Relaxed structures: HfTiTe4

Hydrostatic pressure was applied to HfTiTe4. The atoms and the lattice relaxed at each pressure.

HfTiTe4 (P2/m), relaxed in r2SCAN+rVV10 (our DFT code):
{"group": "P2/m", "cell": {"a": 6.655, "b": 3.88, "c": 6.736, "beta": 90.07}, "sites": [["Hf", "1a", 0, 0, 0], ["Te", "2m", 0.2545, 0, 0.3414], ["Te", "2n", 0.2622, 0.5, 0.8257], ["Ti", "1f", 0, 0.5, 0.5]]}

HfTiTe4 (P2/m), at 1.5 GPa, relaxed in r2SCAN+D3(BJ) (our DFT code):
{"group": "P2/m", "cell": {"a": 6.477, "b": 3.834, "c": 6.66, "beta": 90.09}, "sites": [["Hf", "1a", 0, 0, 0], ["Te", "2m", 0.2619, 0, 0.3416], ["Te", "2n", 0.2701, 0.5, 0.8255], ["Ti", "1f", 0, 0.5, 0.5]]}

HfTiTe4 (P2/m), at 1.5 GPa, relaxed in rVV10 (our DFT code):
{"group": "P2/m", "cell": {"a": 6.542, "b": 3.873, "c": 6.737, "beta": 90.15}, "sites": [["Hf", "1a", 0, 0, 0], ["Te", "2m", 0.2639, 0, 0.3418], ["Te", "2n", 0.2724, 0.5, 0.8255], ["Ti", "1f", 0, 0.5, 0.5]]}

HfTiTe4 (P2/m), at 1.5 GPa, relaxed in r2SCAN+rVV10 (our DFT code):
{"group": "P2/m", "cell": {"a": 6.491, "b": 3.839, "c": 6.669, "beta": 90.09}, "sites": [["Hf", "1a", 0, 0, 0], ["Te", "2m", 0.2616, 0, 0.3415], ["Te", "2n", 0.2697, 0.5, 0.8256], ["Ti", "1f", 0, 0.5, 0.5]]}

HfTiTe4 (P2/m), at 1.5 GPa, relaxed in HSE06+D3(BJ) (our DFT code):
{"group": "P2/m", "cell": {"a": 6.259, "b": 3.742, "c": 6.495, "beta": 90.06}, "sites": [["Hf", "1a", 0, 0, 0], ["Te", "2m", 0.2723, 0, 0.3428], ["Te", "2n", 0.2822, 0.5, 0.8242], ["Ti", "1f", 0, 0.5, 0.5]]}

HfTiTe4 (P2/m), at 3 GPa, relaxed in r2SCAN+D3(BJ) (our DFT code):
{"group": "P2/m", "cell": {"a": 6.377, "b": 3.796, "c": 6.599, "beta": 90.12}, "sites": [["Hf", "1a", 0, 0, 0], ["Te", "2m", 0.2666, 0, 0.3418], ["Te", "2n", 0.2752, 0.5, 0.8255], ["Ti", "1f", 0, 0.5, 0.5]]}

HfTiTe4 (P2/m), at 3 GPa, relaxed in rVV10 (our DFT code):
{"group": "P2/m", "cell": {"a": 6.457, "b": 3.833, "c": 6.67, "beta": 90.16}, "sites": [["Hf", "1a", 0, 0, 0], ["Te", "2m", 0.268, 0, 0.3419], ["Te", "2n", 0.277, 0.5, 0.8254], ["Ti", "1f", 0, 0.5, 0.5]]}

HfTiTe4 (P2/m), at 3 GPa, relaxed in r2SCAN+rVV10 (our DFT code):
{"group": "P2/m", "cell": {"a": 6.391, "b": 3.802, "c": 6.608, "beta": 90.11}, "sites": [["Hf", "1a", 0, 0, 0], ["Te", "2m", 0.2663, 0, 0.3417], ["Te", "2n", 0.2748, 0.5, 0.8255], ["Ti", "1f", 0, 0.5, 0.5]]}

HfTiTe4 (P2/m), at 3 GPa, relaxed in HSE06+D3(BJ) (our DFT code):
{"group": "P2/m", "cell": {"a": 6.202, "b": 3.706, "c": 6.438, "beta": 90.08}, "sites": [["Hf", "1a", 0, 0, 0], ["Te", "2m", 0.2755, 0, 0.3428], ["Te", "2n", 0.2857, 0.5, 0.8242], ["Ti", "1f", 0, 0.5, 0.5]]}

HfTiTe4 (P2/m), at 4.5 GPa, relaxed in r2SCAN+D3(BJ) (our DFT code):
{"group": "P2/m", "cell": {"a": 6.304, "b": 3.761, "c": 6.542, "beta": 90.14}, "sites": [["Hf", "1a", 0, 0, 0], ["Te", "2m", 0.2703, 0, 0.3419], ["Te", "2n", 0.2792, 0.5, 0.8254], ["Ti", "1f", 0, 0.5, 0.5]]}

HfTiTe4 (P2/m), at 4.5 GPa, relaxed in rVV10 (our DFT code):
{"group": "P2/m", "cell": {"a": 6.394, "b": 3.797, "c": 6.607, "beta": 90.15}, "sites": [["Hf", "1a", 0, 0, 0], ["Te", "2m", 0.2713, 0, 0.3419], ["Te", "2n", 0.2806, 0.5, 0.8254], ["Ti", "1f", 0, 0.5, 0.5]]}

HfTiTe4 (P2/m), at 4.5 GPa, relaxed in r2SCAN+rVV10 (our DFT code):
{"group": "P2/m", "cell": {"a": 6.318, "b": 3.768, "c": 6.552, "beta": 90.13}, "sites": [["Hf", "1a", 0, 0, 0], ["Te", "2m", 0.27, 0, 0.3418], ["Te", "2n", 0.2788, 0.5, 0.8255], ["Ti", "1f", 0, 0.5, 0.5]]}

HfTiTe4 (P2/m), at 4.5 GPa, relaxed in HSE06+D3(BJ) (our DFT code):
{"group": "P2/m", "cell": {"a": 6.159, "b": 3.673, "c": 6.387, "beta": 90.11}, "sites": [["Hf", "1a", 0, 0, 0], ["Te", "2m", 0.278, 0, 0.3428], ["Te", "2n", 0.2885, 0.5, 0.8243], ["Ti", "1f", 0, 0.5, 0.5]]}

HfTiTe4 (P2/m), at 6 GPa, relaxed in r2SCAN+D3(BJ) (our DFT code):
{"group": "P2/m", "cell": {"a": 6.247, "b": 3.73, "c": 6.489, "beta": 90.14}, "sites": [["Hf", "1a", 0, 0, 0], ["Te", "2m", 0.2733, 0, 0.3419], ["Te", "2n", 0.2825, 0.5, 0.8254], ["Ti", "1f", 0, 0.5, 0.5]]}

HfTiTe4 (P2/m), at 6 GPa, relaxed in rVV10 (our DFT code):
{"group": "P2/m", "cell": {"a": 6.345, "b": 3.765, "c": 6.548, "beta": 90.14}, "sites": [["Hf", "1a", 0, 0, 0], ["Te", "2m", 0.2739, 0, 0.342], ["Te", "2n", 0.2835, 0.5, 0.8253], ["Ti", "1f", 0, 0.5, 0.5]]}

HfTiTe4 (P2/m), at 6 GPa, relaxed in r2SCAN+rVV10 (our DFT code):
{"group": "P2/m", "cell": {"a": 6.26, "b": 3.737, "c": 6.499, "beta": 90.12}, "sites": [["Hf", "1a", 0, 0, 0], ["Te", "2m", 0.273, 0, 0.3418], ["Te", "2n", 0.2821, 0.5, 0.8254], ["Ti", "1f", 0, 0.5, 0.5]]}

HfTiTe4 (P2/m), at 6 GPa, relaxed in HSE06+D3(BJ) (our DFT code):
{"group": "P2/m", "cell": {"a": 6.123, "b": 3.644, "c": 6.337, "beta": 90.14}, "sites": [["Hf", "1a", 0, 0, 0], ["Te", "2m", 0.2802, 0, 0.3429], ["Te", "2n", 0.2909, 0.5, 0.8245], ["Ti", "1f", 0, 0.5, 0.5]]}

HfTiTe4 (P2/m), at 6 GPa, relaxed in optB88-vdW (CP2K):
{"group": "P2/m", "cell": {"a": 6.356, "b": 3.784, "c": 6.567, "beta": 90.06}, "sites": [["Hf", "1a", 0, 0, 0], ["Te", "2m", 0.2702, 0, 0.3412], ["Te", "2n", 0.2791, 0.5, 0.8261], ["Ti", "1f", 0, 0.5, 0.5]]}
